Relaxed structures: TaIrCo2

Shear strain was applied to TaIrCo2 between [110] and [001]. The strain is the decrease of the right angle between them, in hundredths of a radian. Only the atoms relaxed in the strained cells.

TaIrCo2 (P4/mmm), relaxed in PBE:
{"group": "P4/mmm", "cell": {"a": 3.763, "c": 3.713}, "sites": [["Co", "2e", 0, 0.5, 0.5], ["Ir", "1c", 0.5, 0.5, 0], ["Ta", "1a", 0, 0, 0]]}

TaIrCo2 (P4/mmm), +1.12% shear strain between [110] and [001], relaxed in PBE:
{"group": "C2/m", "cell": {"a": 5.321, "b": 5.321, "c": 3.713, "beta": 90.64}, "sites": [["Co", "4f", 0.25, 0.25, 0.5], ["Ir", "2b", 0, 0.5, 0], ["Ta", "2a", 0, 0, 0]]}

TaIrCo2 (P4/mmm), +2.25% shear strain between [110] and [001], relaxed in PBE:
{"group": "C2/m", "cell": {"a": 5.322, "b": 5.321, "c": 3.713, "beta": 91.29}, "sites": [["Co", "4f", 0.25, 0.25, 0.5], ["Ir", "2b", 0, 0.5, 0], ["Ta", "2a", 0, 0, 0]]}

TaIrCo2 (P4/mmm), +3.38% shear strain between [110] and [001], relaxed in PBE:
{"group": "C2/m", "cell": {"a": 5.322, "b": 5.321, "c": 3.714, "beta": 91.94}, "sites": [["Co", "4f", 0.25, 0.25, 0.5], ["Ir", "2b", 0, 0.5, 0], ["Ta", "2a", 0, 0, 0]]}
